Relaxed structures from a DFT study of interstitial Ni in HfO2 (Pca21)

They can include metastable forms and reference structures, such as a clean host or a free molecule. Learned potentials proposed many of the starting structures, and made any amorphous part.

A periodic cell (Hf32NiO64, charge +3, atomic moments summing to 2.8 μB), relaxed in r2SCAN:
97
Lattice="10.4923 0 0 5.2462 -10.0601 0 5.2462 0 -10.1175" pbc="T T T"
Hf 10.641 -8.879 -10.088
Hf 16.253 -8.893 -10.106
Hf 8.061 -1.297 -10.111
Hf 13.366 -1.214 -10.106
Ni 13.701 -8.624 -9.856
O 12.3 -9.895 -8.984
O 14.833 -9.914 -8.93
O 14.529 -4.867 -8.858
O 19.988 -9.96 -8.796
O 11.908 -5.188 -8.84
O 17.169 -5.18 -8.839
O 9.289 -4.811 -8.845
O 12.146 -0.097 -8.845
O 13.764 -7.316 -8.437
O 8.604 -7.227 -8.356
O 6.01 -2.762 -8.388
O 16.514 -7.833 -8.308
O 11.219 -2.823 -8.337
O 8.588 -2.16 -8.319
O 13.839 -2.223 -8.296
O 11.185 -7.82 -8.25
Hf 10.285 -6.157 -7.557
Hf 15.598 -6.173 -7.586
Hf 7.706 -3.837 -7.578
Hf 18.257 -8.852 -7.485
Hf 12.92 -3.85 -7.547
Hf 5.02 -1.282 -7.459
Hf 10.347 -1.203 -7.547
Hf 12.871 -8.798 -7.284
O 6.378 -0.143 -6.353
O 9.019 -9.924 -6.251
O 14.277 -9.924 -6.326
O 6.427 -5.228 -6.322
O 11.681 -5.222 -6.304
O 14.321 -4.856 -6.328
O 9.037 -4.843 -6.305
O 11.657 -0.168 -6.324
O 14.892 -7.292 -5.93
O 7.101 -7.869 -5.751
O 9.707 -7.243 -5.811
O 12.357 -2.861 -5.787
O 7.087 -2.831 -5.823
O 9.742 -2.207 -5.796
O 4.47 -2.221 -5.731
O 12.299 -7.848 -5.619
Hf 15.862 -8.885 -5.073
Hf 10.565 -8.89 -4.987
Hf 8.021 -6.202 -5.026
Hf 13.276 -6.158 -5.016
Hf 5.403 -3.886 -5.033
Hf 10.625 -3.867 -5.03
Hf 8.014 -1.213 -5.04
Hf 13.222 -1.214 -5.007
O 14.502 -9.875 -3.8
O 6.64 -5.205 -3.791
O 11.87 -5.243 -3.774
O 9.268 -4.867 -3.782
O 14.506 -4.849 -3.795
O 6.621 -0.203 -3.823
O 11.85 -0.199 -3.811
O 9.225 -9.889 -3.745
O 5.938 -7.876 -3.285
O 13.844 -7.208 -3.278
O 11.197 -2.853 -3.264
O 5.952 -2.846 -3.257
O 8.576 -2.174 -3.27
O 11.165 -7.934 -3.176
O 8.581 -7.223 -3.249
O 3.316 -2.18 -3.219
Hf 7.647 -8.913 -2.614
Hf 12.975 -8.909 -2.58
Hf 5.07 -6.209 -2.513
Hf 10.325 -6.225 -2.522
Hf 12.926 -3.871 -2.534
Hf 7.695 -3.831 -2.546
Hf 5.08 -1.186 -2.53
Hf 10.325 -1.165 -2.523
O 6.465 -5.183 -1.271
O 3.844 -4.822 -1.271
O 9.111 -4.821 -1.288
O 1.185 -0.156 -1.27
O 6.52 -0.234 -1.285
O 14.334 -9.853 -1.24
O 9.007 -9.826 -1.227
O 11.693 -5.247 -1.247
O 7.142 -7.778 -0.781
O 12.513 -7.834 -0.792
O 9.81 -2.191 -0.752
O 4.587 -7.17 -0.707
O 1.914 -2.893 -0.748
O 7.191 -2.873 -0.712
O 4.553 -2.157 -0.742
O 9.748 -7.274 -0.608
Hf 13.321 -6.148 -0.001
Hf 8.007 -5.986 -0.046
Hf 10.684 -3.857 -0.006
Hf 5.419 -3.826 0.001

A periodic cell (Hf32NiO64, charge +3, atomic moments summing to 1 μB), relaxed in r2SCAN:
97
Lattice="10.4923 0 0 5.2462 -10.0601 0 5.2462 0 -10.1175" pbc="T T T"
Hf 10.68 -8.885 -10.105
Hf 15.901 -8.83 -10.098
Hf 13.247 -6.315 -10.076
Hf 18.585 -6.236 -10.092
Hf 10.597 -3.844 -10.055
Hf 16.263 -3.836 -10.073
Hf 8.086 -1.108 -10.09
Ni 13.748 -3.55 -9.899
O 12.05 -5.088 -8.852
O 14.67 -4.776 -8.884
O 19.776 -9.9 -8.841
O 14.543 -9.836 -8.836
O 17.281 -5.167 -8.818
O 9.359 -4.869 -8.79
O 6.68 -0.147 -8.839
O 11.902 -0.126 -8.829
O 13.721 -2.301 -8.492
O 11.247 -7.823 -8.346
O 16.462 -7.83 -8.31
O 8.605 -7.227 -8.291
O 13.842 -7.175 -8.306
O 6.026 -2.812 -8.286
O 8.592 -2.16 -8.314
O 11.166 -2.838 -8.245
Hf 12.96 -8.868 -7.562
Hf 5.122 -1.152 -7.578
Hf 18.176 -8.852 -7.529
Hf 10.311 -6.237 -7.517
Hf 15.588 -6.196 -7.539
Hf 7.76 -3.819 -7.492
Hf 10.303 -1.157 -7.549
Hf 12.84 -3.822 -7.346
O 9.082 -9.879 -6.328
O 14.305 -9.868 -6.301
O 6.427 -5.192 -6.307
O 11.644 -5.194 -6.28
O 14.285 -4.875 -6.306
O 6.441 -0.192 -6.327
O 11.694 -0.181 -6.301
O 9.05 -4.856 -6.237
O 4.44 -2.229 -5.909
O 7.141 -7.882 -5.757
O 12.379 -7.878 -5.785
O 9.755 -7.221 -5.76
O 15.019 -7.211 -5.788
O 9.742 -2.183 -5.765
O 7.127 -2.843 -5.726
O 12.333 -2.827 -5.664
Hf 10.65 -8.899 -5.056
Hf 5.377 -3.846 -5.064
Hf 15.884 -8.885 -5.034
Hf 8.015 -6.226 -5.009
Hf 13.272 -6.227 -5.021
Hf 10.596 -3.846 -4.967
Hf 8.032 -1.162 -5.026
Hf 13.28 -1.133 -5.029
O 9.261 -9.859 -3.797
O 14.516 -9.874 -3.78
O 6.62 -5.223 -3.799
O 11.892 -5.218 -3.782
O 14.52 -4.834 -3.78
O 6.641 -0.168 -3.789
O 11.873 -0.204 -3.774
O 9.25 -4.846 -3.696
O 11.204 -7.868 -3.259
O 5.941 -2.83 -3.26
O 3.355 -2.164 -3.272
O 5.952 -7.879 -3.242
O 8.578 -7.2 -3.211
O 13.828 -7.193 -3.243
O 11.188 -2.876 -3.169
O 8.586 -2.171 -3.226
Hf 7.633 -3.854 -2.621
Hf 12.986 -3.864 -2.56
Hf 7.682 -8.896 -2.538
Hf 12.947 -8.864 -2.546
Hf 5.08 -6.189 -2.504
Hf 10.354 -6.238 -2.522
Hf 10.333 -1.167 -2.53
Hf 5.066 -1.147 -2.518
O 9.093 -9.831 -1.259
O 14.361 -9.828 -1.278
O 11.742 -5.237 -1.262
O 6.46 -0.14 -1.263
O 6.425 -5.147 -1.246
O 3.828 -4.826 -1.228
O 8.948 -4.709 -1.151
O 1.206 -0.212 -1.241
O 2.026 -2.806 -0.751
O 7.156 -7.912 -0.738
O 12.42 -7.887 -0.714
O 4.567 -7.194 -0.708
O 9.785 -7.131 -0.71
O 7.184 -2.732 -0.734
O 4.6 -2.134 -0.706
O 9.777 -2.208 -0.589
Hf 7.995 -0.918 -0.018

A periodic cell (Hf32NiO64, charge +2, atomic moments summing to 1.9 μB), relaxed in r2SCAN:
97
Lattice="10.4923 0 0 5.2462 -10.0601 0 5.2462 0 -10.1175" pbc="T T T"
Hf 13.301 -6.232 -10.081
Hf 18.544 -6.246 -10.088
Hf 10.678 -3.864 -10.105
Hf 15.93 -3.899 -10.103
Hf 8.042 -1.198 -10.08
Hf 13.294 -1.213 -10.086
O 14.534 -9.892 -8.809
O 19.857 -9.878 -8.8
O 17.173 -5.279 -8.812
O 11.925 -5.199 -8.83
O 9.272 -4.857 -8.844
O 14.538 -4.853 -8.831
O 11.861 -0.259 -8.832
O 6.69 -0.17 -8.822
O 11.255 -7.779 -8.365
O 16.37 -7.887 -8.32
O 13.812 -7.205 -8.279
O 5.962 -2.916 -8.307
O 11.184 -2.9 -8.27
O 8.557 -2.21 -8.288
O 13.821 -2.185 -8.294
O 8.62 -7.303 -8.169
Hf 10.381 -6.025 -7.581
Hf 7.692 -3.893 -7.562
Hf 12.961 -3.854 -7.55
Hf 10.271 -1.24 -7.551
Hf 12.995 -8.898 -7.534
Hf 17.895 -8.933 -7.529
Hf 15.55 -6.188 -7.549
Hf 5.083 -1.311 -7.538
Ni 9.906 -8.614 -7.354
O 8.916 -9.924 -6.331
O 14.236 -9.937 -6.263
O 6.461 -5.226 -6.288
O 11.719 -5.205 -6.281
O 9.092 -4.874 -6.301
O 14.329 -4.854 -6.289
O 11.566 -0.181 -6.277
O 6.278 -0.056 -6.333
O 9.852 -7.288 -5.832
O 15.027 -7.231 -5.768
O 12.398 -2.852 -5.763
O 7.125 -2.827 -5.805
O 4.528 -2.208 -5.756
O 7.11 -7.896 -5.741
O 12.434 -7.889 -5.718
O 9.77 -2.223 -5.739
Hf 15.859 -8.889 -4.959
Hf 8.04 -6.233 -5.04
Hf 13.312 -6.222 -5.007
Hf 5.421 -3.886 -5.017
Hf 10.681 -3.865 -4.992
Hf 8.057 -1.243 -4.975
Hf 13.271 -1.214 -4.995
Hf 10.739 -8.864 -4.819
O 9.32 -9.931 -3.757
O 6.689 -5.259 -3.772
O 11.924 -5.247 -3.754
O 9.292 -4.881 -3.776
O 14.559 -4.874 -3.754
O 6.712 -0.197 -3.752
O 11.93 -0.207 -3.763
O 14.555 -9.924 -3.722
O 8.655 -7.278 -3.309
O 5.982 -7.916 -3.19
O 13.868 -7.248 -3.225
O 5.99 -2.881 -3.239
O 11.228 -2.891 -3.214
O 3.355 -2.219 -3.227
O 8.61 -2.227 -3.221
O 11.271 -7.892 -3.122
Hf 7.735 -8.916 -2.516
Hf 5.097 -6.23 -2.482
Hf 10.331 -6.199 -2.48
Hf 7.714 -3.901 -2.497
Hf 12.974 -3.894 -2.485
Hf 5.098 -1.227 -2.479
Hf 10.352 -1.226 -2.48
Hf 13.01 -8.913 -2.44
O 1.251 -0.236 -1.251
O 9.096 -9.903 -1.236
O 14.368 -9.913 -1.203
O 11.736 -5.27 -1.223
O 6.475 -5.237 -1.234
O 3.849 -4.886 -1.23
O 9.1 -4.873 -1.243
O 6.482 -0.222 -1.241
O 7.186 -7.908 -0.727
O 4.54 -7.245 -0.69
O 9.781 -7.232 -0.713
O 1.929 -2.891 -0.692
O 7.17 -2.87 -0.702
O 4.544 -2.199 -0.697
O 9.795 -2.212 -0.685
O 12.433 -7.944 -0.633
Hf 5.477 -8.93 -0.054
Hf 10.639 -8.932 -0.007

A periodic cell (Hf32NiO64), relaxed in r2SCAN:
97
Lattice="10.4923 0 0 5.2462 -10.0601 0 5.2462 0 -10.1175" pbc="T T T"
Hf 10.703 -8.908 -10.1
Hf 15.915 -8.885 -10.094
Hf 13.294 -6.23 -10.1
Hf 18.581 -6.232 -10.109
Hf 10.713 -3.892 -10.076
Hf 8.076 -1.186 -10.097
Hf 13.292 -1.068 -10.076
Ni 13.574 -3.565 -9.929
O 14.544 -4.855 -8.874
O 14.543 -9.888 -8.836
O 19.783 -9.862 -8.844
O 11.838 -5.374 -8.786
O 17.182 -5.248 -8.849
O 9.285 -4.854 -8.849
O 6.676 -0.218 -8.843
O 11.905 -0.192 -8.823
O 11.202 -7.957 -8.268
O 16.464 -7.903 -8.278
O 8.59 -7.222 -8.283
O 13.845 -7.233 -8.299
O 5.984 -2.887 -8.301
O 11.169 -2.894 -8.263
O 8.582 -2.181 -8.28
O 13.823 -2.107 -8.17
Hf 12.956 -8.914 -7.569
Hf 10.331 -6.242 -7.571
Hf 15.578 -6.232 -7.569
Hf 7.735 -3.884 -7.568
Hf 5.092 -1.198 -7.567
Hf 10.327 -1.186 -7.559
Hf 18.208 -8.9 -7.55
Hf 12.896 -3.883 -7.544
O 9.111 -9.878 -6.3
O 14.343 -9.897 -6.305
O 6.476 -5.25 -6.328
O 11.706 -5.236 -6.29
O 9.098 -4.877 -6.32
O 14.336 -4.875 -6.328
O 6.483 -0.22 -6.301
O 11.721 -0.21 -6.304
O 7.185 -7.921 -5.753
O 12.434 -7.915 -5.76
O 15.06 -7.23 -5.769
O 7.194 -2.896 -5.765
O 4.578 -2.191 -5.754
O 9.804 -2.195 -5.763
O 9.814 -7.237 -5.747
O 12.418 -2.872 -5.731
Hf 8.074 -6.242 -5.051
Hf 5.435 -3.883 -5.068
Hf 10.69 -8.924 -5.035
Hf 15.93 -8.919 -5.032
Hf 13.307 -6.231 -5.048
Hf 10.68 -3.874 -5.033
Hf 8.061 -1.203 -5.039
Hf 13.326 -1.194 -5.044
O 9.324 -9.912 -3.768
O 14.555 -9.907 -3.778
O 6.677 -5.261 -3.805
O 11.934 -5.245 -3.786
O 9.303 -4.88 -3.813
O 14.558 -4.873 -3.796
O 6.696 -0.223 -3.768
O 11.939 -0.219 -3.78
O 5.974 -2.889 -3.285
O 8.62 -2.219 -3.252
O 5.977 -7.92 -3.233
O 11.233 -7.921 -3.236
O 8.606 -7.238 -3.242
O 13.851 -7.223 -3.237
O 11.226 -2.9 -3.209
O 3.367 -2.2 -3.235
Hf 7.709 -3.903 -2.579
Hf 7.727 -8.919 -2.515
Hf 12.963 -8.901 -2.516
Hf 5.107 -6.23 -2.518
Hf 10.354 -6.231 -2.531
Hf 13 -3.895 -2.535
Hf 5.115 -1.218 -2.493
Hf 10.347 -1.209 -2.508
O 14.361 -9.874 -1.259
O 11.788 -5.276 -1.27
O 6.498 -5.229 -1.271
O 3.888 -4.863 -1.262
O 9.161 -4.904 -1.33
O 1.238 -0.221 -1.252
O 9.1 -9.895 -1.247
O 6.466 -0.161 -1.245
O 7.078 -2.727 -0.869
O 7.178 -7.913 -0.716
O 12.445 -7.917 -0.687
O 4.578 -7.22 -0.703
O 9.808 -7.223 -0.712
O 1.972 -2.878 -0.728
O 4.555 -2.198 -0.686
O 9.811 -2.186 -0.677
Hf 10.822 -3.893 0.001

A periodic cell (Hf64NiO128, charge +2, atomic moments summing to 1.9 μB), relaxed in r2SCAN:
193
Lattice="0 10.0601 10.1175 0 10.0601 -10.1175 -10.4923 10.0601 0" pbc="T T T"
O -1.095 10.185 -8.819
O -3.817 14.907 -8.849
O -6.433 15.291 -8.849
O -1.913 12.901 -8.322
O -7.122 17.94 -8.304
Hf -5.407 13.918 -7.581
Hf -8.02 16.26 -7.576
Hf -0.235 8.809 -7.485
Hf -2.793 11.251 -7.55
O -9.335 19.973 -6.359
O -1.462 10.225 -6.283
O -4.032 14.911 -6.319
O -6.658 15.283 -6.318
O -3.341 12.238 -5.764
O -5.946 12.922 -5.773
O -0.735 12.913 -5.78
O -8.603 17.292 -5.808
O -3.333 17.279 -5.789
O -5.951 17.934 -5.777
O -0.738 7.857 -5.748
O -8.637 22.335 -5.65
Hf -7.684 13.909 -5.05
Hf -2.494 8.869 -5.024
Hf -5.081 11.238 -5.049
Hf -2.454 13.925 -5.047
Hf -10.309 16.235 -5.037
Hf -5.066 16.259 -5.047
Hf -7.689 18.931 -5.048
Hf -10.383 21.302 -5.012
O -1.194 5.213 -3.783
O -3.845 9.872 -3.788
O -6.464 10.247 -3.787
O -1.226 10.235 -3.776
O -9.065 14.906 -3.791
O -3.839 14.889 -3.781
O -6.442 15.267 -3.792
O -1.213 15.275 -3.787
O -9.083 19.93 -3.818
O -3.828 19.932 -3.788
O -6.449 20.31 -3.807
O -9.077 24.96 -3.786
O -1.897 12.905 -3.266
O -9.765 17.27 -3.258
O -7.147 17.951 -3.265
O -7.147 22.982 -3.255
O -1.907 7.887 -3.23
O -4.527 12.222 -3.225
O -7.143 12.907 -3.246
O -4.531 17.262 -3.245
O -1.917 17.944 -3.243
O -9.806 22.27 -3.203
Hf -8.076 11.214 -2.612
Hf -2.755 11.221 -2.552
Hf -0.166 3.851 -2.517
Hf -2.78 6.205 -2.514
Hf -5.413 8.875 -2.529
Hf -0.147 8.892 -2.525
Hf -5.403 13.905 -2.535
Hf -0.161 13.912 -2.512
Hf -8.033 16.289 -2.539
Hf -2.794 16.264 -2.525
Hf -5.398 18.961 -2.524
Hf -8.03 21.295 -2.533
O -1.399 5.22 -1.26
O -3.982 9.844 -1.266
O -6.747 10.24 -1.262
O -1.379 10.26 -1.257
O -9.278 14.942 -1.266
O -4.036 14.885 -1.251
O -6.628 15.286 -1.284
O -1.399 15.293 -1.263
O -9.253 19.927 -1.274
O -4.026 19.93 -1.256
O -6.64 20.314 -1.274
O -9.27 24.963 -1.264
O -3.23 12.273 -0.764
O -8.616 12.366 -0.802
O -8.574 27.308 -0.756
O -0.693 2.863 -0.717
O -3.299 7.196 -0.712
O -5.929 7.868 -0.749
O -0.662 7.893 -0.728
O -0.664 12.945 -0.698
O -8.543 17.259 -0.715
O -3.309 17.259 -0.714
O -5.932 17.947 -0.727
O -0.702 17.945 -0.724
O -8.54 22.295 -0.724
O -3.322 22.306 -0.728
O -5.933 22.984 -0.711
O -5.98 12.827 -0.634
Hf -2.443 3.858 0.006
Hf -5.042 6.188 0.003
Hf -7.652 8.754 0.026
Hf -2.38 8.861 0.01
Hf -10.343 11.246 0.034
Hf -4.771 11.231 0.043
Hf -2.4 13.958 0.014
Hf -7.724 14.103 -0.024
Hf -10.318 16.284 0.018
Hf -5.04 16.285 0.006
Hf -2.431 18.942 0.017
Hf -7.672 18.955 0.001
Hf -10.282 21.302 0.002
Hf -5.051 21.301 0.011
Hf -7.682 23.978 0.008
Hf -10.312 26.326 -0.009
Ni -7.287 11.473 0.23
O -8.727 10.181 1.137
O -6.177 10.167 1.186
O -1.198 5.218 1.269
O -3.646 9.92 1.288
O -1.114 10.246 1.284
O -9.065 14.934 1.275
O -3.811 14.908 1.271
O -6.445 15.267 1.257
O -1.178 15.301 1.276
O -9.025 19.947 1.261
O -3.774 19.953 1.277
O -6.414 20.304 1.264
O -9.061 25.001 1.269
O -7.191 12.852 1.718
O -9.718 27.435 1.737
O -4.499 7.227 1.783
O -1.868 7.869 1.804
O -4.451 12.268 1.819
O -1.875 12.932 1.8
O -9.76 17.275 1.81
O -4.527 17.265 1.809
O -7.142 17.947 1.813
O -1.922 17.924 1.832
O -9.748 22.313 1.808
O -4.531 22.296 1.824
O -7.146 22.99 1.814
O -9.809 12.268 1.866
Hf -2.779 6.21 2.535
Hf -0.135 8.886 2.542
Hf -5.391 13.922 2.522
Hf -0.146 13.917 2.535
Hf -2.793 16.246 2.548
Hf -5.401 18.951 2.536
Hf -8.016 21.302 2.533
Hf -0.186 3.876 2.553
Hf -5.357 8.868 2.565
Hf -2.703 11.265 2.588
Hf -8.033 16.296 2.559
Hf -8.089 11.337 2.774
O -1.418 5.225 3.805
O -4.025 9.892 3.802
O -6.673 10.218 3.779
O -1.39 10.235 3.821
O -9.278 14.904 3.805
O -4.045 14.882 3.795
O -6.642 15.271 3.785
O -1.407 15.272 3.806
O -9.263 19.936 3.787
O -4.053 19.932 3.809
O -6.649 20.31 3.797
O -9.271 24.97 3.797
O -6.019 12.855 4.247
O -0.712 12.901 4.319
O -3.336 17.249 4.341
O -8.571 17.261 4.349
O -5.951 17.94 4.333
O -8.567 22.29 4.35
O -0.698 7.885 4.35
O -3.326 12.245 4.367
Hf -2.438 8.876 5.083
Hf -5.061 11.236 5.068
Hf -2.439 13.918 5.082
Hf -7.679 13.967 5.093
Hf -10.328 16.268 5.078
Hf -5.067 16.265 5.063
Hf -7.682 18.942 5.052
Hf -10.319 21.286 5.05
O -1.203 10.254 6.343
O -3.822 14.915 6.325
O -6.445 15.275 6.319
O -9.086 19.914 6.299
O -9.784 22.3 6.839
O -4.533 12.24 6.858
O -1.904 12.922 6.88
O -9.781 17.263 6.876
O -4.526 17.28 6.86
O -7.148 17.943 6.861
Hf -0.17 8.888 7.606
Hf -2.786 11.232 7.599
Hf -5.406 13.912 7.608
Hf -8.033 16.258 7.581
O -9.328 19.985 8.84
O -1.429 10.261 8.887
O -4.021 14.903 8.853
O -6.65 15.278 8.85

A periodic cell (Hf64NiO128, charge +4), relaxed in r2SCAN:
193
Lattice="0 10.0601 10.1175 0 10.0601 -10.1175 -10.4923 10.0601 0" pbc="T T T"
O -3.827 14.918 -8.853
O -1.032 10.141 -8.807
O -6.445 15.31 -8.843
O -1.913 12.878 -8.344
O -7.125 17.98 -8.307
Hf -5.422 13.923 -7.578
Hf -8.023 16.265 -7.578
Hf -2.812 11.261 -7.528
Hf -0.27 8.767 -7.432
O -9.348 20.013 -6.424
O -1.49 10.205 -6.269
O -4.045 14.914 -6.317
O -6.675 15.292 -6.318
O -3.37 12.238 -5.759
O -5.965 12.927 -5.768
O -0.772 12.901 -5.79
O -8.643 17.311 -5.835
O -3.351 17.287 -5.798
O -5.964 17.927 -5.804
O -0.77 7.839 -5.71
O -8.695 22.358 -5.58
Hf -7.698 13.913 -5.054
Hf -5.076 16.266 -5.057
Hf -2.529 8.858 -5.007
Hf -5.103 11.243 -5.037
Hf -2.468 13.926 -5.046
Hf -10.319 16.221 -5.022
Hf -7.709 18.916 -5.042
Hf -10.428 21.298 -5.007
O -1.212 5.217 -3.778
O -3.869 9.87 -3.777
O -1.253 10.227 -3.77
O -9.079 14.905 -3.784
O -3.862 14.889 -3.78
O -6.457 15.275 -3.804
O -1.238 15.276 -3.781
O -9.112 19.921 -3.843
O -3.852 19.937 -3.79
O -6.472 20.308 -3.815
O -9.103 24.955 -3.78
O -6.48 10.249 -3.732
O -1.904 12.898 -3.28
O -9.77 17.265 -3.251
O -4.54 17.264 -3.253
O -7.155 17.942 -3.282
O -7.15 22.976 -3.271
O -1.928 7.886 -3.212
O -4.537 12.229 -3.225
O -7.149 12.916 -3.233
O -1.932 17.946 -3.243
O -9.834 22.249 -3.181
Hf -8.1 11.221 -2.643
Hf -2.759 11.221 -2.563
Hf -5.39 13.94 -2.592
Hf -0.191 3.864 -2.52
Hf -2.786 6.197 -2.504
Hf -5.395 8.846 -2.532
Hf -0.163 8.89 -2.523
Hf -0.175 13.901 -2.504
Hf -8.041 16.294 -2.538
Hf -2.805 16.272 -2.523
Hf -5.41 18.963 -2.522
Hf -8.047 21.291 -2.536
O -1.407 5.213 -1.254
O -3.992 9.849 -1.263
O -9.28 14.915 -1.258
O -6.613 15.254 -1.294
O -1.41 15.298 -1.259
O -9.26 19.914 -1.277
O -6.652 20.312 -1.273
O -9.28 24.961 -1.261
O -6.849 10.313 -1.186
O -1.391 10.26 -1.247
O -4.059 14.871 -1.245
O -4.042 19.93 -1.25
O -3.22 12.315 -0.801
O -8.597 27.3 -0.779
O -0.656 2.863 -0.711
O -3.324 7.209 -0.718
O -5.958 7.909 -0.737
O -0.669 7.884 -0.727
O -8.53 12.334 -0.73
O -0.67 12.951 -0.688
O -8.542 17.232 -0.706
O -3.324 17.257 -0.712
O -5.948 17.934 -0.739
O -0.724 17.936 -0.733
O -8.547 22.296 -0.731
O -3.332 22.319 -0.738
O -5.944 22.989 -0.706
O -6.032 12.716 -0.556
Hf -2.454 3.857 0.014
Hf -5.051 6.192 0.006
Hf -7.69 8.705 0.031
Hf -2.373 8.849 0.017
Hf -2.39 13.976 0.022
Hf -7.745 14.158 -0.019
Hf -10.33 16.284 0.03
Hf -5.041 16.297 0.009
Hf -2.437 18.94 0.023
Hf -7.678 18.952 0.003
Hf -10.285 21.302 0.005
Hf -5.059 21.304 0.02
Hf -7.698 23.979 0.013
Hf -10.328 26.325 -0.017
Hf -4.66 11.247 0.07
Hf -10.368 11.255 0.068
Ni -7.244 11.461 0.22
O -6.134 10.269 1.144
O -8.533 10.369 1.056
O -1.205 5.21 1.274
O -3.624 9.932 1.309
O -1.112 10.248 1.299
O -9.065 14.94 1.294
O -3.806 14.92 1.276
O -6.448 15.226 1.263
O -1.176 15.311 1.288
O -9.019 19.954 1.264
O -3.757 19.965 1.29
O -6.412 20.296 1.276
O -9.07 25.028 1.276
O -7.233 12.765 1.579
O -9.684 27.516 1.678
O -4.509 7.244 1.78
O -1.868 7.861 1.795
O -4.415 12.303 1.821
O -1.869 12.933 1.795
O -9.765 17.277 1.811
O -4.54 17.265 1.813
O -7.145 17.936 1.813
O -1.931 17.91 1.838
O -9.744 22.321 1.807
O -4.538 22.307 1.826
O -7.156 22.996 1.818
O -9.813 12.265 1.911
Hf -2.785 6.212 2.538
Hf -0.14 8.889 2.548
Hf -5.36 13.94 2.528
Hf -0.151 13.913 2.539
Hf -8.023 21.306 2.545
Hf -0.205 3.872 2.564
Hf -5.366 8.869 2.579
Hf -2.685 11.284 2.622
Hf -2.799 16.247 2.558
Hf -8.046 16.312 2.582
Hf -5.409 18.948 2.551
Hf -8.063 11.416 2.892
O -1.433 5.223 3.809
O -4.048 9.906 3.809
O -6.697 10.176 3.767
O -1.403 10.232 3.84
O -9.291 14.902 3.814
O -4.062 14.866 3.803
O -6.642 15.259 3.791
O -1.419 15.265 3.817
O -9.28 19.939 3.796
O -4.077 19.933 3.825
O -6.669 20.309 3.827
O -9.278 24.975 3.799
O -6.158 12.763 4.101
O -0.714 7.881 4.348
O -0.741 12.881 4.311
O -3.36 17.241 4.342
O -5.974 17.934 4.345
O -3.372 12.265 4.369
O -8.588 17.26 4.357
O -8.589 22.29 4.374
Hf -2.452 8.87 5.093
Hf -5.082 11.232 5.073
Hf -2.451 13.918 5.099
Hf -7.703 13.992 5.117
Hf -10.355 16.27 5.089
Hf -5.082 16.263 5.063
Hf -7.701 18.935 5.066
Hf -10.339 21.28 5.06
O -3.837 14.921 6.329
O -6.461 15.275 6.323
O -9.105 19.912 6.307
O -1.221 10.259 6.361
O -4.549 12.252 6.836
O -1.913 12.922 6.885
O -9.794 17.267 6.875
O -4.536 17.283 6.854
O -7.155 17.949 6.883
O -9.791 22.307 6.875
Hf -0.187 8.891 7.62
Hf -2.802 11.228 7.605
Hf -5.414 13.91 7.624
Hf -8.053 16.25 7.578
O -1.455 10.269 8.908
O -4.032 14.912 8.859
O -6.66 15.289 8.856
O -9.371 19.993 8.87
